Relaxed structures: CaFeCoC2

In CaFeCoC2, one Ca atom in 5 was replaced by Sr, Zr or Cd. All runs used one cell of 25 atoms, in which the atoms and the lattice relaxed.

CaFeCoC2 (I-4m2), relaxed in r2SCAN+SOC:
{"group": "I-4m2", "cell": {"a": 3.398, "c": 9.96}, "sites": [["C", "4e", 0, 0, 0.3358], ["Ca", "2a", 0, 0, 0], ["Co", "2d", 0, 0.5, 0.75], ["Fe", "2c", 0, 0.5, 0.25]]}

Sr substituting for Ca in CaFeCoC2 (I-4m2), 1 in 5, relaxed in r2SCAN:
{"group": "I-4", "cell": {"a": 7.614, "c": 10.106}, "sites": [["C", "4e", 0, 0, 0.336], ["C", "8g", 0.0997, 0.6999, 0.1662], ["C", "8g", 0.0997, 0.6998, 0.834], ["Ca", "8g", 0.0972, 0.7002, 0.5], ["Co", "2c", 0, 0.5, 0.25], ["Co", "8g", 0.1, 0.2002, 0.748], ["Fe", "2d", 0, 0.5, 0.75], ["Fe", "8g", 0.1003, 0.2005, 0.2518], ["Sr", "2a", 0, 0, 0]]}

Sr substituting for Ca in CaFeCoC2 (I-4m2), 1 in 5, relaxed in PBEsol:
{"group": "I-4", "cell": {"a": 7.585, "c": 9.977}, "sites": [["C", "4e", 0, 0, 0.3375], ["C", "8g", 0.0996, 0.7, 0.1647], ["C", "8g", 0.0996, 0.7, 0.8354], ["Ca", "8g", 0.0978, 0.6997, 0.5], ["Co", "2c", 0, 0.5, 0.25], ["Co", "8g", 0.1001, 0.2002, 0.748], ["Fe", "2d", 0, 0.5, 0.75], ["Fe", "8g", 0.1003, 0.2004, 0.2518], ["Sr", "2a", 0, 0, 0]]}

Sr substituting for Ca in CaFeCoC2 (I-4m2), 1 in 5, relaxed in r2SCAN+SOC:
{"group": "I-4", "cell": {"a": 7.613, "c": 10.105}, "sites": [["C", "4e", 0, 0, 0.336], ["C", "8g", 0.0997, 0.7, 0.1663], ["C", "8g", 0.0997, 0.6999, 0.8339], ["Ca", "8g", 0.0971, 0.6999, 0.5], ["Co", "2c", 0, 0.5, 0.25], ["Co", "8g", 0.1, 0.2002, 0.748], ["Fe", "2d", 0, 0.5, 0.75], ["Fe", "8g", 0.1003, 0.2004, 0.2518], ["Sr", "2a", 0, 0, 0]]}

Sr substituting for Ca in CaFeCoC2 (I-4m2), 1 in 5, relaxed in HSE06:
{"group": "I-4", "cell": {"a": 7.629, "c": 9.986}, "sites": [["C", "4e", 0, 0, 0.3319], ["C", "8g", 0.0994, 0.7002, 0.1704], ["C", "8g", 0.0997, 0.7001, 0.8296], ["Ca", "8g", 0.098, 0.7001, 0.5], ["Co", "2c", 0, 0.5, 0.25], ["Co", "8g", 0.1, 0.2002, 0.748], ["Fe", "2d", 0, 0.5, 0.75], ["Fe", "8g", 0.1002, 0.2004, 0.2519], ["Sr", "2a", 0, 0, 0]]}

Zr substituting for Ca in CaFeCoC2 (I-4m2), 1 in 5, relaxed in r2SCAN:
{"group": "I-4", "cell": {"a": 7.547, "c": 9.747}, "sites": [["C", "4e", 0, 0, 0.339], ["C", "8g", 0.0997, 0.701, 0.1579], ["C", "8g", 0.0998, 0.7008, 0.8422], ["Ca", "8g", 0.096, 0.7032, 0.4999], ["Co", "2c", 0, 0.5, 0.25], ["Co", "8g", 0.1001, 0.1997, 0.7543], ["Fe", "2d", 0, 0.5, 0.75], ["Fe", "8g", 0.0998, 0.1993, 0.2467], ["Zr", "2a", 0, 0, 0]]}

Zr substituting for Ca in CaFeCoC2 (I-4m2), 1 in 5, relaxed in PBEsol:
{"group": "I-4", "cell": {"a": 7.523, "c": 9.604}, "sites": [["C", "4e", 0, 0, 0.3408], ["C", "8g", 0.0995, 0.7013, 0.1562], ["C", "8g", 0.0996, 0.7011, 0.8439], ["Ca", "8g", 0.0971, 0.7028, 0.4999], ["Co", "2c", 0, 0.5, 0.25], ["Co", "8g", 0.1001, 0.1998, 0.7537], ["Fe", "2d", 0, 0.5, 0.75], ["Fe", "8g", 0.0998, 0.1993, 0.2471], ["Zr", "2a", 0, 0, 0]]}

Zr substituting for Ca in CaFeCoC2 (I-4m2), 1 in 5, relaxed in r2SCAN+SOC:
{"group": "I-4", "cell": {"a": 7.547, "c": 9.746}, "sites": [["C", "4e", 0, 0, 0.3391], ["C", "8g", 0.0997, 0.701, 0.1579], ["C", "8g", 0.0998, 0.7008, 0.8422], ["Ca", "8g", 0.0959, 0.7033, 0.4999], ["Co", "2c", 0, 0.5, 0.25], ["Co", "8g", 0.1001, 0.1997, 0.7543], ["Fe", "2d", 0, 0.5, 0.75], ["Fe", "8g", 0.0998, 0.1992, 0.2466], ["Zr", "2a", 0, 0, 0]]}

Zr substituting for Ca in CaFeCoC2 (I-4m2), 1 in 5, relaxed in HSE06:
{"group": "I-4", "cell": {"a": 7.565, "c": 9.582}, "sites": [["C", "4e", 0, 0, 0.3352], ["C", "8g", 0.0998, 0.7003, 0.8388], ["C", "8g", 0.1, 0.7008, 0.1618], ["Ca", "8g", 0.0954, 0.7042, 0.4998], ["Co", "2c", 0, 0.5, 0.25], ["Co", "8g", 0.1, 0.1999, 0.7548], ["Fe", "2d", 0, 0.5, 0.75], ["Fe", "8g", 0.0997, 0.1993, 0.246], ["Zr", "2a", 0, 0, 0]]}

Cd substituting for Ca in CaFeCoC2 (I-4m2), 1 in 5, relaxed in r2SCAN:
{"group": "I-4", "cell": {"a": 7.611, "c": 9.835}, "sites": [["C", "4e", 0, 0, 0.3326], ["C", "8g", 0.1033, 0.6941, 0.8369], ["C", "8g", 0.1058, 0.6937, 0.1639], ["Ca", "8g", 0.102, 0.7028, 0.5001], ["Cd", "2a", 0, 0, 0], ["Co", "2c", 0, 0.5, 0.25], ["Co", "8g", 0.1001, 0.2, 0.7561], ["Fe", "2d", 0, 0.5, 0.75], ["Fe", "8g", 0.0989, 0.1985, 0.2424]]}

Cd substituting for Ca in CaFeCoC2 (I-4m2), 1 in 5, relaxed in PBEsol:
{"group": "I-4", "cell": {"a": 7.587, "c": 9.694}, "sites": [["C", "4e", 0, 0, 0.3337], ["C", "8g", 0.1038, 0.6938, 0.8387], ["C", "8g", 0.1057, 0.6933, 0.1618], ["Ca", "8g", 0.103, 0.7025, 0.5001], ["Cd", "2a", 0, 0, 0], ["Co", "2c", 0, 0.5, 0.25], ["Co", "8g", 0.0999, 0.1999, 0.7566], ["Fe", "2d", 0, 0.5, 0.75], ["Fe", "8g", 0.0987, 0.1985, 0.2421]]}

Cd substituting for Ca in CaFeCoC2 (I-4m2), 1 in 5, relaxed in r2SCAN+SOC:
{"group": "I-4", "cell": {"a": 7.612, "c": 9.84}, "sites": [["C", "4e", 0, 0, 0.3327], ["C", "8g", 0.1033, 0.6942, 0.8368], ["C", "8g", 0.1057, 0.6937, 0.164], ["Ca", "8g", 0.1032, 0.7024, 0.5001], ["Cd", "2a", 0, 0, 0], ["Co", "2c", 0, 0.5, 0.25], ["Co", "8g", 0.1, 0.2, 0.7559], ["Fe", "2d", 0, 0.5, 0.75], ["Fe", "8g", 0.0989, 0.1985, 0.2426]]}

Cd substituting for Ca in CaFeCoC2 (I-4m2), 1 in 5, relaxed in HSE06:
{"group": "I-4", "cell": {"a": 7.619, "c": 9.757}, "sites": [["C", "4e", 0, 0, 0.3297], ["C", "8g", 0.1017, 0.695, 0.8331], ["C", "8g", 0.1063, 0.6946, 0.1691], ["Ca", "8g", 0.1041, 0.7019, 0.5002], ["Cd", "2a", 0, 0, 0], ["Co", "2c", 0, 0.5, 0.25], ["Co", "8g", 0.1001, 0.2005, 0.7538], ["Fe", "2d", 0, 0.5, 0.75], ["Fe", "8g", 0.099, 0.1985, 0.2431]]}
